Relaxed structures from a DFT study of Pd on Si's site in Si3N4 (P63/m)

They can include metastable forms and reference structures, such as a clean host or a free molecule. Learned potentials proposed many of the starting structures, and made any amorphous part.

A periodic cell (N96PdSi71, charge -3, atomic moments summing to 0.8 μB), relaxed in r2SCAN:
168
Lattice="0 13.1731 0 11.4083 6.5866 0 -3.8028 6.5866 -11.6244" pbc="T T T"
Pd 7.349 15.591 -11.317
N -2.141 8.6 -10.866
N 1.026 10.956 -10.892
N 3.805 10.977 -10.898
Si -2.221 11.644 -10.9
Si 5.39 11.685 -10.902
Si 2.406 11.993 -10.894
N -2.325 13.413 -10.888
N 5.173 13.394 -10.913
N 1.253 15.071 -10.871
Si -0.261 15.878 -10.883
N -2.779 17.609 -10.895
N 0.009 17.578 -10.898
N 4.796 17.618 -10.892
N 7.628 17.687 -10.928
Si 1.638 18.209 -10.933
Si -1.362 18.637 -10.895
Si 6.236 18.587 -10.903
N 1.441 19.95 -10.902
N 5.201 21.753 -10.891
Si 3.615 22.431 -10.895
Si 2.174 14.68 -9.454
N 3.745 15.357 -9.458
Si 4.023 17.067 -9.465
N -1.376 6.372 -9.418
Si -1.538 8.114 -9.424
N 0.074 8.77 -9.361
Si 0.213 10.482 -9.432
N -1.343 11.23 -9.433
N 6.228 11.221 -9.447
N 2.369 12.95 -9.448
Si -2.421 14.337 -9.437
Si 5.169 14.349 -9.418
N -1.057 15.402 -9.416
N 2.42 17.766 -9.443
N 6.178 19.565 -9.437
Si 1.418 20.894 -9.443
Si 6.02 21.275 -9.439
N 2.825 21.907 -9.447
N 7.604 21.969 -9.439
Si 7.814 23.688 -9.447
N 6.465 15.323 -9.253
Si -1.374 5.431 -7.982
N -2.397 8.573 -7.974
Si 3.602 9.246 -7.992
N 1.025 10.995 -7.976
N 3.792 10.956 -7.998
Si -2.216 11.65 -7.998
Si 5.375 11.651 -7.993
Si 2.423 12.013 -7.991
N 5.118 13.341 -7.967
N -2.392 13.387 -7.982
N 1.354 15.125 -7.988
Si 7.385 15.825 -8.01
Si -0.217 15.853 -7.973
N 0.004 17.562 -7.969
N 4.798 17.61 -7.992
N 7.609 17.564 -7.961
Si 1.601 18.225 -7.996
Si 6.227 18.592 -8.004
N 1.44 19.95 -7.983
N 5.191 21.737 -7.98
N 8.618 24.182 -7.988
Si 5.204 14.332 -6.551
N -1.398 6.385 -6.533
Si 1.385 7.735 -6.538
Si -1.59 8.114 -6.534
N 2.793 8.748 -6.541
N 0.01 8.781 -6.51
Si 0.207 10.501 -6.533
Si 7.808 10.506 -6.542
N -1.37 11.22 -6.53
N 6.218 11.195 -6.545
N 2.387 12.966 -6.541
Si 2.223 14.695 -6.548
N 6.613 15.334 -6.492
N -1.017 15.354 -6.522
N 3.813 15.371 -6.549
Si 4.018 17.087 -6.548
N 2.426 17.779 -6.531
N 6.197 19.552 -6.537
Si 8.993 20.919 -6.525
Si 6.021 21.273 -6.532
N 7.608 21.96 -6.529
N 0 4.39 -5.09
Si 1.591 5.06 -5.079
Si -1.375 5.436 -5.082
N 1.416 6.79 -5.081
N 5.178 8.551 -5.079
Si 3.593 9.26 -5.09
N 1.013 11.007 -5.081
N 3.79 10.975 -5.107
N 8.614 11.021 -5.102
Si 5.379 11.655 -5.094
Si 2.417 12.023 -5.09
N 5.213 13.376 -5.087
N 1.395 15.148 -5.101
N 8.997 15.164 -5.076
Si -0.196 15.838 -5.06
Si 7.404 15.848 -5.071
N 4.821 17.588 -5.089
N 7.61 17.57 -5.063
Si 9.197 18.259 -5.079
Si 6.226 18.605 -5.085
N 9.013 19.982 -5.068
N 6.192 11.171 -3.659
N 10.02 12.998 -3.653
N 3.812 15.36 -3.658
N 2.434 4.624 -3.63
N 6.197 6.383 -3.631
Si 1.377 7.745 -3.63
Si 6.018 8.111 -3.617
N 0.008 8.796 -3.624
N 2.761 8.786 -3.649
N 7.611 8.804 -3.607
Si 0.213 10.511 -3.626
Si 7.8 10.536 -3.645
N 2.4 12.966 -3.643
Si 5.193 14.318 -3.631
Si 2.207 14.697 -3.634
Si 9.827 14.709 -3.633
N -0.966 15.333 -3.626
N 6.598 15.34 -3.617
Si 4.011 17.076 -3.639
N 10.036 17.797 -3.628
Si 9.024 20.95 -3.599
N -0.012 4.44 -2.218
Si 1.582 5.069 -2.167
Si 6.215 5.418 -2.185
N 1.426 6.809 -2.175
N 5.097 8.504 -2.197
Si 3.561 9.284 -2.19
N 1.023 11.013 -2.179
N 3.812 10.984 -2.196
N 8.534 11.164 -2.249
Si 5.435 11.626 -2.157
Si 2.437 12.029 -2.18
Si 10.009 12.051 -2.19
N 5.247 13.359 -2.186
N 1.39 15.154 -2.196
N 8.999 15.17 -2.183
Si 7.404 15.84 -2.172
N 4.828 17.57 -2.197
N 7.6 17.555 -2.171
Si 9.188 18.236 -2.177
N 8.972 19.938 -2.183
Si -0.256 2.717 -2.035
N 9.663 9.173 -1.103
Si 8.807 7.757 -0.757
Si 8.013 10.331 -0.772
N 3.869 15.36 -0.798
Si 4.019 3.895 -0.735
N 2.463 4.643 -0.736
N 6.123 6.34 -0.725
Si 1.383 7.751 -0.716
Si 5.858 8.056 -0.71
N 7.388 8.711 -0.682
N 0.003 8.797 -0.722
N 2.751 8.813 -0.733
Si 0.216 10.514 -0.722
N 6.274 11.145 -0.738
N 2.418 12.97 -0.74
N 9.966 12.995 -0.734
Si 5.216 14.311 -0.734
Si 2.242 14.719 -0.722
Si 9.821 14.698 -0.724
N 6.624 15.328 -0.718
N 10.034 17.795 -0.725

A periodic cell (N96PdSi71, charge -1, atomic moments summing to 2.5 μB), relaxed in r2SCAN:
168
Lattice="0 13.1731 0 11.4083 6.5866 0 -3.8028 6.5866 -11.6244" pbc="T T T"
N -2.282 8.527 -10.9
N 1.022 10.985 -10.901
N 3.796 10.98 -10.898
Si -2.153 11.738 -10.901
Si 5.384 11.669 -10.902
Si 2.413 12.016 -10.903
N 5.161 13.381 -10.903
N -2.296 13.464 -10.906
N 1.337 15.131 -10.906
Si -0.224 15.873 -10.906
Pd 7.264 15.952 -10.901
N -2.792 17.613 -10.901
N -0.001 17.582 -10.903
N 4.832 17.577 -10.9
N 7.638 17.876 -10.895
Si 1.591 18.247 -10.897
Si -1.381 18.63 -10.9
Si 6.174 18.697 -10.897
N 1.412 19.97 -10.893
N 5.191 21.766 -10.894
Si 3.596 22.439 -10.892
Si 2.178 14.687 -9.457
N 3.757 15.363 -9.46
N -1.389 6.375 -9.427
Si -1.574 8.106 -9.439
N 0.027 8.784 -9.409
Si 0.214 10.495 -9.444
N -1.352 11.231 -9.449
N 6.221 11.221 -9.442
N 2.369 12.962 -9.449
Si 5.121 14.294 -9.41
Si -2.412 14.365 -9.447
N -1.026 15.396 -9.444
Si 4.011 17.069 -9.444
N 2.43 17.793 -9.448
N 6.121 19.598 -9.42
Si 1.391 20.914 -9.437
Si 6.011 21.317 -9.433
N 2.801 21.92 -9.443
N 7.606 21.98 -9.443
Si 7.81 23.7 -9.446
N 6.49 15.213 -9.193
Si -1.378 5.435 -7.983
N -2.401 8.575 -7.973
Si 3.586 9.255 -7.987
N 1.019 10.996 -7.989
N 3.785 10.963 -7.994
Si 5.372 11.639 -7.98
Si -2.225 11.653 -8.012
Si 2.416 12.017 -7.993
N -2.411 13.385 -8.013
N 1.365 15.14 -7.997
Si -0.207 15.863 -8.001
N 0.007 17.573 -7.981
N 4.807 17.587 -7.993
N 7.591 17.557 -7.99
Si 1.599 18.241 -7.99
Si 6.211 18.604 -7.995
N 1.421 19.963 -7.985
N 5.184 21.764 -7.977
N 8.62 24.183 -7.988
N 5.103 13.334 -7.949
Si 7.396 15.817 -7.94
N -1.383 11.207 -6.553
Si 2.217 14.693 -6.552
N -1.023 15.348 -6.567
Si 8.984 20.913 -6.556
N -1.405 6.384 -6.529
Si 1.381 7.74 -6.534
Si -1.586 8.11 -6.53
N 0.007 8.783 -6.523
N 2.786 8.752 -6.536
Si 0.202 10.502 -6.543
Si 7.814 10.503 -6.537
N 6.227 11.199 -6.533
N 2.379 12.967 -6.543
Si 5.184 14.321 -6.529
N 6.598 15.324 -6.473
N 3.807 15.37 -6.547
Si 4.012 17.083 -6.54
N 2.428 17.789 -6.534
N 6.188 19.555 -6.539
Si 6.015 21.281 -6.536
N 7.606 21.959 -6.542
N -0.001 4.387 -5.09
Si 1.589 5.065 -5.083
Si -1.38 5.431 -5.082
N 1.409 6.79 -5.082
N 5.178 8.559 -5.086
Si 3.592 9.26 -5.09
N 1.014 11.002 -5.091
N 3.798 10.975 -5.095
N 8.621 11.004 -5.085
Si 5.39 11.653 -5.082
Si 2.417 12.02 -5.092
N 5.204 13.372 -5.071
N 8.993 15.15 -5.072
N 1.384 15.152 -5.107
Si -0.207 15.841 -5.123
Si 7.403 15.841 -5.053
N 4.816 17.586 -5.088
N 7.601 17.562 -5.078
Si 9.191 18.241 -5.099
Si 6.218 18.603 -5.089
N 9 19.962 -5.11
N -1.01 15.329 -3.701
Si 8.985 20.912 -3.654
N 2.425 4.621 -3.63
N 6.181 6.381 -3.64
Si 1.38 7.742 -3.632
Si 6.013 8.105 -3.635
N 0.005 8.786 -3.629
N 2.781 8.765 -3.64
N 7.603 8.785 -3.64
Si 0.207 10.504 -3.639
Si 7.814 10.499 -3.634
N 6.228 11.199 -3.633
N 2.395 12.972 -3.646
N 9.995 12.968 -3.629
Si 5.186 14.326 -3.627
Si 2.217 14.699 -3.649
Si 9.823 14.695 -3.627
N 6.592 15.336 -3.611
N 3.81 15.369 -3.649
Si 4.01 17.086 -3.634
N 10.03 17.79 -3.645
Si -0.209 2.647 -2.235
N -0.01 4.385 -2.182
Si 1.582 5.067 -2.172
Si 6.219 5.431 -2.188
N 1.404 6.801 -2.175
N 5.164 8.552 -2.19
Si 3.593 9.277 -2.196
N 1.014 11.011 -2.189
N 3.809 10.986 -2.2
N 8.611 11.003 -2.182
Si 5.401 11.657 -2.178
Si 2.425 12.023 -2.193
Si 10.017 12.017 -2.174
N 5.222 13.377 -2.176
N 1.4 15.161 -2.203
N 8.989 15.177 -2.186
Si 7.391 15.841 -2.168
N 7.586 17.549 -2.177
N 4.822 17.584 -2.188
Si 9.173 18.226 -2.199
N 8.904 19.923 -2.234
N 10.286 8.634 -0.985
Si 8.922 7.706 -0.771
N 3.831 15.371 -0.764
Si 4.017 3.909 -0.734
N 2.45 4.647 -0.731
N 6.172 6.376 -0.732
Si 1.392 7.78 -0.739
Si 5.98 8.1 -0.729
N 0.001 8.808 -0.73
N 2.779 8.811 -0.747
N 7.559 8.776 -0.725
Si 0.204 10.527 -0.73
Si 7.813 10.481 -0.731
N 6.231 11.205 -0.722
N 2.413 12.962 -0.748
N 9.925 13.011 -0.749
Si 5.193 14.328 -0.726
Si 2.229 14.694 -0.737
Si 9.815 14.73 -0.732
N 6.603 15.333 -0.714
N 10.023 17.808 -0.738

A periodic cell (N96PdSi71, charge +1, atomic moments summing to 0.8 μB), relaxed in r2SCAN:
168
Lattice="0 13.1731 0 11.4083 6.5866 0 -3.8028 6.5866 -11.6244" pbc="T T T"
N 7.689 17.864 -10.968
N -2.357 8.686 -10.895
N 1.028 10.983 -10.901
N 3.794 10.959 -10.897
Si 5.385 11.624 -10.897
Si -2.054 11.761 -10.914
Si 2.425 12.01 -10.902
N 5.137 13.335 -10.898
N -2.31 13.454 -10.904
N 1.352 15.135 -10.903
Si -0.217 15.868 -10.901
Pd 7.21 16.068 -10.865
N 4.961 17.461 -10.897
N -2.78 17.599 -10.898
N 0.008 17.582 -10.9
Si 1.604 18.245 -10.897
Si -1.379 18.625 -10.899
Si 6.18 18.724 -10.91
N 1.405 19.965 -10.895
N 5.184 21.747 -10.895
Si 3.585 22.423 -10.894
Si 2.179 14.677 -9.451
N 3.776 15.346 -9.458
N 2.468 17.8 -9.458
N -1.425 6.399 -9.445
Si -1.598 8.125 -9.425
N 2.786 8.743 -9.443
N 0.002 8.78 -9.436
Si 0.231 10.492 -9.443
N -1.338 11.237 -9.448
N 6.228 11.199 -9.438
N 2.383 12.956 -9.447
Si 5.095 14.238 -9.422
Si -2.407 14.362 -9.434
N -1.017 15.382 -9.439
Si 4.026 17.045 -9.43
N 6.153 19.578 -9.433
Si 1.381 20.907 -9.441
Si 6.016 21.316 -9.436
N 7.611 21.968 -9.445
Si 7.822 23.689 -9.445
N 6.565 15.083 -9.277
N 7.593 17.526 -8.058
Si -1.378 5.44 -7.993
N -2.402 8.572 -7.964
Si 3.586 9.246 -7.989
N 1.025 10.985 -7.989
N 3.793 10.956 -7.993
Si -2.215 11.646 -8.007
Si 5.385 11.616 -7.976
Si 2.423 12.008 -7.989
N 5.124 13.328 -7.951
N -2.409 13.373 -8.007
N 1.37 15.14 -7.995
Si -0.205 15.864 -7.991
N 0.013 17.578 -7.999
N 4.833 17.553 -7.992
Si 1.61 18.243 -7.997
Si 6.22 18.589 -7.994
N 1.414 19.962 -7.99
N 5.182 21.741 -7.984
N 8.629 24.175 -7.99
Si 7.403 15.788 -7.946
N -1.382 11.195 -6.555
N -1.019 15.347 -6.551
N -1.403 6.377 -6.534
Si 1.386 7.735 -6.535
Si -1.575 8.101 -6.521
N 2.79 8.747 -6.537
N 0.011 8.779 -6.533
Si 0.21 10.496 -6.54
Si 7.822 10.493 -6.538
N 6.234 11.189 -6.529
N 2.387 12.959 -6.54
Si 5.171 14.309 -6.519
Si 2.21 14.683 -6.546
N 6.589 15.314 -6.501
N 3.801 15.36 -6.541
Si 4.013 17.072 -6.536
N 2.435 17.789 -6.542
N 6.2 19.54 -6.549
Si 8.989 20.907 -6.548
Si 6.02 21.271 -6.539
N 7.61 21.948 -6.545
N 0.004 4.384 -5.08
Si 1.596 5.063 -5.088
Si -1.378 5.425 -5.087
N 1.412 6.786 -5.083
N 5.18 8.546 -5.09
Si 3.596 9.253 -5.089
N 1.017 10.997 -5.089
N 3.805 10.969 -5.085
N 8.629 10.99 -5.085
Si 5.397 11.643 -5.076
Si 2.423 12.012 -5.086
N 5.206 13.364 -5.069
N 1.38 15.142 -5.096
N 8.989 15.139 -5.077
Si -0.206 15.84 -5.103
Si 7.401 15.833 -5.066
N 4.822 17.578 -5.091
N 7.606 17.552 -5.099
Si 9.198 18.232 -5.097
Si 6.225 18.594 -5.09
N 9.013 19.955 -5.101
Si 2.225 14.691 -3.65
N -1.013 15.325 -3.658
N 2.429 4.616 -3.632
N 6.194 6.372 -3.639
Si 1.385 7.742 -3.636
Si 6.013 8.097 -3.638
N 0.005 8.781 -3.629
N 2.786 8.764 -3.635
N 7.605 8.773 -3.638
Si 0.215 10.498 -3.635
Si 7.819 10.485 -3.639
N 6.241 11.198 -3.624
N 2.397 12.968 -3.637
N 9.998 12.961 -3.631
Si 5.188 14.32 -3.626
Si 9.824 14.691 -3.63
N 6.592 15.334 -3.621
N 3.813 15.365 -3.638
Si 4.016 17.081 -3.638
N 10.035 17.783 -3.643
Si 8.981 20.903 -3.65
Si -0.194 2.642 -2.215
Si 1.596 5.072 -2.182
Si 6.228 5.424 -2.188
N 1.399 6.797 -2.176
N 5.173 8.554 -2.188
Si 3.598 9.278 -2.192
N 1.024 11.006 -2.183
N 3.818 10.992 -2.172
N 8.639 10.969 -2.183
Si 5.415 11.657 -2.171
Si 2.426 12.029 -2.18
Si 10.022 12.013 -2.188
N 5.218 13.375 -2.172
N 1.4 15.166 -2.203
N 8.986 15.166 -2.187
Si 7.39 15.84 -2.175
N 4.836 17.568 -2.192
N 7.6 17.551 -2.18
Si 9.192 18.21 -2.193
N 8.954 19.929 -2.211
N -0.004 4.376 -2.144
N 10.37 8.551 -0.865
N 9.932 13.004 -0.752
Si 4.041 3.905 -0.738
N 2.48 4.656 -0.746
N 6.184 6.371 -0.732
Si 8.911 7.664 -0.738
Si 1.395 7.782 -0.746
Si 5.984 8.092 -0.73
N 0.003 8.798 -0.727
N 2.787 8.799 -0.74
N 7.581 8.76 -0.719
Si 0.217 10.518 -0.728
Si 7.833 10.458 -0.744
N 6.274 11.214 -0.71
N 2.378 12.988 -0.726
Si 5.185 14.321 -0.724
Si 2.205 14.715 -0.742
Si 9.814 14.738 -0.736
N 6.589 15.334 -0.722
N 3.806 15.368 -0.736
N 10.031 17.788 -0.731

A periodic cell (N48PdSi35, charge +1, net moment 1 μB), relaxed in HSE06:
84
Lattice="3.8028 -6.5866 5.8122 -7.6055 0 5.8122 -3.8028 -6.5866 -5.8122" pbc="T T T"
N -2.761 -8.783 -2.179
N -2.401 -4.565 -2.167
N -6.27 -6.429 -2.14
Si -4.016 -3.969 -2.14
N -1.03 -11.187 -0.845
Si -3.566 -9.306 -0.743
N -5.128 -8.552 -0.704
N -9.042 -6.769 -0.724
N -1.477 -6.752 -0.748
Si -6.241 -5.45 -0.711
Si -1.582 -5.018 -0.723
N -4.819 -4.453 -0.695
N -1.379 -1.976 -0.737
N 0.081 -8.516 0.645
N -2.622 -8.908 0.729
N -7.599 -8.769 0.733
Si -6.003 -8.107 0.731
Si -8.985 -7.721 0.725
Si -1.418 -7.627 0.712
N -6.211 -6.389 0.741
N -2.417 -4.595 0.737
Si -4.02 -3.93 0.745
N -3.808 -2.22 0.712
Si -2.216 -1.558 0.727
Pd -0.402 -10.279 0.759
Si -2.505 -12.11 2.2
Si -5.41 -11.662 2.165
N -3.817 -10.999 2.165
Si -3.571 -9.304 2.194
N -5.132 -8.543 2.17
N -9.042 -6.769 2.178
N -1.458 -6.77 2.186
Si -6.232 -5.436 2.185
Si 1.39 -5.409 2.189
Si -9.211 -5.036 2.187
Si -1.59 -5.032 2.193
N -7.609 -4.391 2.187
N -4.824 -4.425 2.191
N 0.006 -4.385 2.186
Si -7.368 -2.682 2.184
Si 0.222 -2.669 2.175
N -1.367 -1.973 2.188
N -1.025 -11.269 2.326
N -6.211 -11.173 3.615
Si -7.798 -10.505 3.609
N -2.752 -8.806 3.626
N -0.017 -8.828 3.561
Si -5.992 -8.097 3.626
Si 1.586 -8.141 3.613
Si -1.379 -7.755 3.625
Si -8.988 -7.729 3.62
N -6.209 -6.378 3.639
N 1.342 -6.419 3.605
N -2.427 -4.599 3.639
Si -4.017 -3.906 3.63
N -6.571 -2.175 3.634
N -3.798 -2.199 3.638
Si -5.174 -1.146 3.64
N -7.597 -8.777 3.659
Si -2.201 -1.551 3.652
Si -5.412 -11.628 5.078
N -3.809 -10.984 5.085
Si -3.561 -9.279 5.084
N -5.117 -8.518 5.062
N -1.413 -6.808 5.076
Si 1.312 -5.51 5.081
Si -6.21 -5.401 5.074
Si -1.613 -5.08 5.085
N -7.594 -4.377 5.094
N -4.817 -4.39 5.075
N -0.015 -4.416 5.094
Si -7.384 -2.66 5.084
N -6.194 -11.06 6.539
N -2.768 -8.777 6.538
Si -5.858 -8.012 6.519
Si -1.371 -7.751 6.537
N 1.341 -6.431 6.54
N -6.126 -6.322 6.535
N -2.442 -4.623 6.532
Si -4.018 -3.898 6.527
N -6.581 -2.164 6.539
N -5.138 -8.53 7.985
N -1.41 -6.796 7.988
N -4.815 -4.398 7.984

A periodic cell (N48PdSi35, net moment 2 μB), relaxed in HSE06:
84
Lattice="3.8028 -6.5866 5.8122 -7.6055 0 5.8122 -3.8028 -6.5866 -5.8122" pbc="T T T"
N -2.773 -8.764 -2.182
N -2.386 -4.56 -2.156
N -6.302 -6.443 -2.126
Si -4.011 -3.982 -2.123
N -1.105 -11.087 -0.922
Si -3.559 -9.308 -0.738
N -5.132 -8.558 -0.707
N -9.039 -6.773 -0.724
N -1.475 -6.749 -0.749
Si -6.244 -5.454 -0.707
Si -1.576 -5.022 -0.717
N -4.818 -4.458 -0.673
N -1.38 -1.973 -0.74
N 0.075 -8.52 0.59
N -2.655 -8.874 0.733
N -7.597 -8.769 0.715
Si -5.999 -8.11 0.731
Si -8.984 -7.721 0.725
Si -1.402 -7.646 0.705
N -6.208 -6.392 0.748
N -2.409 -4.589 0.742
Si -4.013 -3.926 0.749
N -3.804 -2.213 0.716
Si -2.214 -1.537 0.721
Pd -0.379 -10.326 0.837
Si -2.494 -12.111 2.213
Si -5.41 -11.658 2.173
N -3.816 -11 2.17
Si -3.571 -9.301 2.188
N -5.136 -8.548 2.171
N -9.025 -6.772 2.179
N -1.454 -6.776 2.184
Si -6.224 -5.437 2.19
Si 1.397 -5.414 2.183
Si -9.194 -5.038 2.196
Si -1.583 -5.042 2.192
N -7.59 -4.388 2.199
N -4.816 -4.427 2.191
N 0.01 -4.383 2.186
Si -7.372 -2.677 2.184
Si 0.219 -2.665 2.177
N -1.373 -1.97 2.184
N -1.028 -11.294 2.4
N -6.222 -11.173 3.617
Si -7.818 -10.493 3.598
N -7.596 -8.767 3.618
N -2.756 -8.802 3.625
N -0.019 -8.834 3.574
Si -5.996 -8.103 3.627
Si 1.577 -8.14 3.607
Si -1.377 -7.758 3.621
Si -8.985 -7.727 3.621
N -6.196 -6.379 3.642
N 1.33 -6.427 3.593
N -2.425 -4.605 3.637
Si -4.012 -3.911 3.628
N -6.572 -2.17 3.636
N -3.801 -2.206 3.632
Si -5.171 -1.143 3.639
Si -2.205 -1.552 3.653
Si -5.417 -11.626 5.085
N -3.804 -10.982 5.087
Si -3.564 -9.277 5.083
N -5.119 -8.522 5.063
N -1.42 -6.81 5.074
Si 1.337 -5.481 5.057
Si -6.206 -5.405 5.077
Si -1.609 -5.082 5.086
N -7.587 -4.375 5.099
N -4.814 -4.391 5.069
N -0.025 -4.417 5.09
Si -7.387 -2.657 5.084
N -2.768 -8.777 6.539
Si -5.894 -8.027 6.516
Si -1.373 -7.75 6.535
N 1.357 -6.411 6.53
N -6.124 -6.325 6.53
N -2.439 -4.624 6.532
Si -4.013 -3.899 6.519
N -6.584 -2.159 6.539
N -6.169 -11.113 6.559
N -5.145 -8.537 7.982
N -1.412 -6.796 7.986
N -4.816 -4.393 7.956

A periodic cell (N48PdSi35, charge -1, net moment 3 μB), relaxed in HSE06:
84
Lattice="3.8028 -6.5866 5.8122 -7.6055 0 5.8122 -3.8028 -6.5866 -5.8122" pbc="T T T"
N -2.788 -8.755 -2.175
N -2.385 -4.57 -2.176
N -6.284 -6.436 -2.14
Si -4.009 -3.957 -2.134
N -1.113 -11.128 -0.968
Si -3.583 -9.285 -0.727
N -5.167 -8.566 -0.719
N -8.998 -6.805 -0.741
N -1.467 -6.753 -0.742
Si -6.21 -5.45 -0.72
Si -1.578 -5.03 -0.728
N -4.788 -4.462 -0.668
N -1.377 -1.961 -0.738
Pd -0.324 -10.411 0.727
N -7.598 -8.777 0.715
N -2.763 -8.775 0.727
N 0.033 -8.497 0.736
Si -6.006 -8.112 0.732
Si -8.977 -7.725 0.727
Si -1.421 -7.655 0.73
N -6.195 -6.392 0.742
N -2.394 -4.578 0.738
Si -3.997 -3.922 0.748
N -3.801 -2.206 0.727
Si -2.212 -1.52 0.722
Si -2.475 -12.066 2.213
Si -5.409 -11.659 2.17
N -3.828 -10.989 2.156
Si -3.586 -9.283 2.181
N -5.17 -8.56 2.184
N -8.991 -6.802 2.197
N -1.484 -6.757 2.203
Si -6.208 -5.443 2.189
Si 1.4 -5.414 2.177
Si -9.165 -5.067 2.182
Si -1.579 -5.037 2.194
N -7.564 -4.393 2.215
N -4.798 -4.436 2.188
N 0.015 -4.376 2.186
Si -7.381 -2.681 2.183
Si 0.219 -2.66 2.18
N -1.371 -1.966 2.18
N -1.097 -11.155 2.417
N -6.208 -11.196 3.621
Si -7.809 -10.52 3.594
N -7.602 -8.79 3.647
N -2.785 -8.766 3.627
N -0.021 -8.815 3.634
Si -6.01 -8.117 3.644
Si 1.568 -8.137 3.608
Si -8.982 -7.744 3.643
Si -1.384 -7.749 3.626
N -6.187 -6.387 3.643
N 1.305 -6.43 3.58
N -2.418 -4.591 3.641
Si -4.006 -3.912 3.624
N -6.575 -2.17 3.633
N -3.801 -2.211 3.612
Si -2.214 -1.544 3.643
Si -5.169 -1.157 3.627
Si 1.326 -5.479 5.044
Si -5.364 -11.66 5.078
N -3.764 -10.981 5.053
Si -3.578 -9.273 5.082
N -5.149 -8.543 5.086
N -1.424 -6.801 5.083
Si -6.205 -5.409 5.077
Si -1.607 -5.074 5.088
N -7.586 -4.374 5.098
N -4.814 -4.386 5.06
N -0.029 -4.404 5.09
Si -7.39 -2.655 5.083
N -6.076 -11.235 6.536
N -2.772 -8.777 6.538
Si -5.956 -8.038 6.536
Si -1.376 -7.751 6.534
N 1.365 -6.395 6.533
N -6.102 -6.316 6.526
N -2.444 -4.628 6.53
Si -4.013 -3.903 6.513
N -6.586 -2.154 6.538
N -4.81 -4.395 7.945
N -5.15 -8.543 7.987
N -1.414 -6.799 7.982

A periodic cell (N48PdSi35, charge -2, net moment 2 μB), relaxed in HSE06:
84
Lattice="3.8028 -6.5866 5.8122 -7.6055 0 5.8122 -3.8028 -6.5866 -5.8122" pbc="T T T"
N -2.801 -8.739 -2.178
N -2.383 -4.584 -2.168
N -6.3 -6.458 -2.131
Si -4.007 -3.952 -2.112
N -1.21 -11.041 -1.077
Si -3.575 -9.298 -0.726
N -5.169 -8.58 -0.72
N -9.002 -6.81 -0.745
N -1.458 -6.768 -0.733
Si -6.195 -5.449 -0.724
Si -1.576 -5.051 -0.724
N -1.371 -1.965 -0.736
N -4.769 -4.471 -0.631
Pd -0.389 -10.594 0.729
N -7.598 -8.779 0.699
N -2.781 -8.772 0.727
N 0.02 -8.579 0.739
Si -6.003 -8.118 0.731
Si -8.977 -7.724 0.727
Si -1.383 -7.71 0.731
N -6.193 -6.397 0.743
N -2.381 -4.584 0.747
N -3.793 -2.207 0.741
Si -2.206 -1.512 0.722
Si -3.982 -3.928 0.766
Si -2.475 -12.057 2.233
Si -5.421 -11.668 2.17
N -3.846 -11 2.154
Si -3.583 -9.295 2.179
N -5.171 -8.569 2.183
N -8.992 -6.804 2.198
N -1.474 -6.774 2.199
Si -6.206 -5.45 2.191
Si 1.416 -5.427 2.174
Si -9.168 -5.065 2.176
Si -1.566 -5.059 2.196
N -7.557 -4.4 2.225
N -4.794 -4.446 2.193
N 0.025 -4.385 2.192
Si -7.387 -2.689 2.183
Si 0.221 -2.668 2.183
N -1.372 -1.974 2.179
N -1.175 -11.098 2.53
N -6.221 -11.21 3.619
Si -7.817 -10.505 3.574
N -7.599 -8.781 3.612
N -2.797 -8.754 3.629
Si -6.009 -8.125 3.644
Si 1.566 -8.145 3.606
Si -1.38 -7.759 3.624
Si -8.981 -7.746 3.646
N -6.179 -6.394 3.643
N 1.303 -6.446 3.575
N -2.419 -4.609 3.638
Si -4.004 -3.927 3.624
N -6.575 -2.178 3.633
N -3.803 -2.228 3.61
Si -2.217 -1.556 3.645
Si -5.167 -1.166 3.628
N -0.016 -8.815 3.672
N -3.754 -10.987 5.042
Si 1.33 -5.465 5.023
Si -5.365 -11.656 5.084
Si -3.584 -9.277 5.079
N -5.155 -8.557 5.086
N -1.427 -6.812 5.086
Si -6.206 -5.43 5.085
Si -1.611 -5.087 5.089
N -7.584 -4.386 5.102
N -4.817 -4.4 5.052
N -0.046 -4.415 5.091
Si -7.39 -2.667 5.084
N -6.054 -11.236 6.536
N -2.773 -8.786 6.539
Si -6.011 -8.09 6.537
Si -1.377 -7.762 6.534
N 1.39 -6.383 6.532
N -6.113 -6.345 6.527
N -2.45 -4.639 6.524
Si -4.012 -3.906 6.495
N -6.586 -2.158 6.538
N -4.802 -4.399 7.909
N -5.152 -8.557 7.989
N -1.419 -6.81 7.981
